Crystal record: Li2Ag4ZnPb (R-3m)

The starting structure is that of LiAg2Al (Fm-3m), with Al replaced by equal parts of Zn and Pb in one ordered arrangement.

How was it computed?
Structure relaxed by PBE in the program GPAW. Relaxed separately: the machine-learned potential PET-OMat-S.

Computing times, on virtual CPUs of a shared server
Method | k-points | One run
PBE (GPAW) | 10×10×10 | 5.6 min on 8 CPUs
rSCAN (VASP) | 10×10×10 | not given
PET-OMat-S | n/a | under 1 s on 1 CPU
One run is the wall time to compute the 8-atom cell from scratch, at fixed geometry with those k-points, plus any analysis of its bands, orbitals and charges, which differs between methods.

The density of states is a broadened average over interpolated bands, and can be 20% or more from the value at the Fermi level itself.

Where are the atoms?
The crystal is trigonal (R-3m). Its primitive cell in extended XYZ format, in Å:
8
Lattice="2.3123 -4.005 0 4.6246 0 0 -2.3123 1.335 7.7611" pbc="T T T"
Li 0 0 5.8
Li 4.625 -2.67 1.961
Zn 0 0 0
Ag 2.312 -1.335 6.969
Ag 2.312 -1.335 0.792
Ag 0 0 2.639
Ag 4.625 -2.67 5.122
Pb 2.312 -1.335 3.881

What is known of its stability?
At 0 K, PET-OMat-S finds a vibration that is very soft or unstable.

What does the calculation predict?
Property | PBE | PET-OMat-S
Formation energy (eV/atom) | −0.155 | −0.168
Volume per atom (Å³) | 17.97 | 18.02
Bulk modulus (GPa) | n/a | 58
Density of states at E_F (states/eV per atom) | 0.28 | n/a

It has no band gap in PBE.